Relaxed structures: Ti2HfCN2

The amount of P in Ti2HfCN2 was varied, by putting it in place of one N atom (next to 3 Hf and 3 Ti) in cells of 24 and 12 atoms. In each cell the atoms and the lattice relaxed.

P substituting for N (next to 3 Hf and 3 Ti) in Ti2HfCN2 (P3m1), 12.5% P, relaxed in r2SCAN (VASP):
{"group": "P3m1", "cell": {"a": 6.31, "c": 7.647}, "sites": [["C", "1c", "2/3", "1/3", 0.8504], ["C", "3d", 0.1666, 0.3333, 0.8444], ["Hf", "1b", "1/3", "2/3", 0.6691], ["Hf", "3d", 0.3436, 0.1718, 0.681], ["N", "1b", "1/3", "2/3", 0.1573], ["N", "3d", 0.0014, 0.5007, 0.4901], ["N", "3d", 0.3387, 0.1693, 0.1697], ["P", "1a", 0, 0, 0.477], ["Ti", "1a", 0, 0, 0.0096], ["Ti", "1c", "2/3", "1/3", 0.3191], ["Ti", "3d", 0.004, 0.502, 0.0069], ["Ti", "3d", 0.1805, 0.3611, 0.3137]]}

P substituting for N (next to 3 Hf and 3 Ti) in Ti2HfCN2 (P3m1), 12.5% P, relaxed in PBE (VASP):
{"group": "P3m1", "cell": {"a": 6.329, "c": 7.664}, "sites": [["C", "1c", "2/3", "1/3", 0.8515], ["C", "3d", 0.1666, 0.3331, 0.8451], ["Hf", "1b", "1/3", "2/3", 0.6692], ["Hf", "3d", 0.3434, 0.1717, 0.6812], ["N", "1b", "1/3", "2/3", 0.1562], ["N", "3d", 0.0015, 0.5007, 0.4897], ["N", "3d", 0.3383, 0.1691, 0.1698], ["P", "1a", 0, 0, 0.4755], ["Ti", "1a", 0, 0, 0.0104], ["Ti", "1c", "2/3", "1/3", 0.3183], ["Ti", "3d", 0.0041, 0.5021, 0.007], ["Ti", "3d", 0.1813, 0.3626, 0.3135]]}

P substituting for N (next to 3 Hf and 3 Ti) in Ti2HfCN2 (P3m1), 25% P, relaxed in r2SCAN (VASP):
12
Lattice="1.5834 -2.7425 0 -3.1668 0 0 0 0 -15.7727" pbc="T T T"
Ti 0 0 -15.6
C -1.583 -0.914 -14.371
Hf 0 -1.828 -13.099
N 0 0 -11.744
Ti -1.583 -0.914 -10.478
N 0 -1.828 -9.402
Ti 0 0 -8.183
C -1.583 -0.914 -6.93
Hf 0 -1.828 -5.718
P 0 0 -3.808
Ti -1.583 -0.914 -2.119
N 0 -1.828 -1.069

P substituting for N (next to 3 Hf and 3 Ti) in Ti2HfCN2 (P3m1), 25% P, relaxed in PBE (VASP):
12
Lattice="1.5862 -2.7473 0 -3.1723 0 0 0 0 -15.8367" pbc="T T T"
Ti 0 0 -15.66
C -1.586 -0.916 -14.434
Hf 0 -1.832 -13.152
N 0 0 -11.787
Ti -1.586 -0.916 -10.522
N 0 -1.832 -9.441
Ti 0 0 -8.223
C -1.586 -0.916 -6.972
Hf 0 -1.832 -5.749
P 0 0 -3.82
Ti -1.586 -0.916 -2.111
N 0 -1.832 -1.068
